Computed properties of Ta2SbAsO10 (P-4)

Ta2SbAsO10 was derived from TaAsO5 (P4/n) by replacing 50% of the As by Sb in an ordered pattern.

Method
Our DFT code relaxed the cell in r2SCAN, with our DFT code's soft PAW datasets, plane waves to 500 eV, Gaussian smearing of 0.02 eV. That geometry also served for the hybrid HSE06 (VASP). A copy was also relaxed with PBEsol (our DFT code).

Computing times, on virtual CPUs of a shared AMD EPYC server
Method | k-points | One run
r2SCAN (our DFT code) | 4×4×7 | 52 s on 1 CPU
PBEsol (our DFT code) | 4×4×7 | 34 s on 1 CPU
r2SCAN+D3(BJ)-ATM (our DFT code) | 4×4×7 | 28 s on 1 CPU
rMS-RPBEl (VASP) | 4×4×7 | not given
HSE12 (VASP) | 2×2×4 | not given
HSE06 (VASP) | 2×2×4 | not given
HSE06+BSE (VASP) | 4×4×7 | not given
One run is the wall time to compute the 14-atom cell from scratch, at fixed geometry with those k-points, plus any analysis of its bands, orbitals and charges, which differs between methods. The time of a method with +BSE in its name includes its semilocal bands and screening, but not the run whose gap it borrows.

Spin-orbit coupling is left out of the properties listed below, though the crystal holds Sb. A static permittivity above about 25 can be sensitive to the pseudopotential for Ta. Programs then differ by 10 to 40%, and two that agree can share an error.

Structure
data_Ta2SbAsO10
_symmetry_space_group_name_H-M 'P-4'
_symmetry_Int_Tables_number 81
_cell_length_a 6.738
_cell_length_b 6.738
_cell_length_c 3.948
_cell_angle_alpha 90
_cell_angle_beta 90
_cell_angle_gamma 90
loop_
_atom_site_label
_atom_site_fract_x
_atom_site_fract_y
_atom_site_fract_z
O1 0 0.5 0.2511
O2 0.5635 0.2838 0.2674
O3 0.2053 0.0529 0.2309
Sb1 0.5 0.5 0
As1 0 0 0
Ta1 0.5 0 0.2828

Stability
At 0 K, r2SCAN finds no imaginary vibration at the zone centre. Its r2SCAN energy of mixing from TaAsO5 and TaSbO5 in the P4/n structure is +20 meV/atom.

Properties
Property | r2SCAN | HSE06 | PBEsol
Band gap (eV) | 3.17 | 4.32 | 2.49
Formation energy (eV/atom) | −2.155 | n/a | −2.001
Volume per atom (Å³) | 12.80 | n/a | 12.84
Mean static permittivity | 18.7 | n/a | 24.8
Bulk modulus (GPa) | n/a | n/a | 69

In r2SCAN the gap is indirect; the valence edge is mainly O p. In VASP, PBEsol gives a mean static permittivity of 27.2 (while in our DFT code it gives 24.8). Excitons were added by the Bethe-Salpeter equation (HSE06+BSE, in VASP), on r2SCAN bands moved rigidly to the gap of HSE06. The equation's k-mesh and limited bands can put its refractive index 5% off, or 10% near the absorption edge. HSE06's gap is often 1 to 3 eV too narrow in a wide-gap crystal, and about 1 eV in a thin film, which puts the excitons too low by as much, and an index up to 15% too high. In HSE06+BSE, the mean refractive index at 589 nm is 2.12.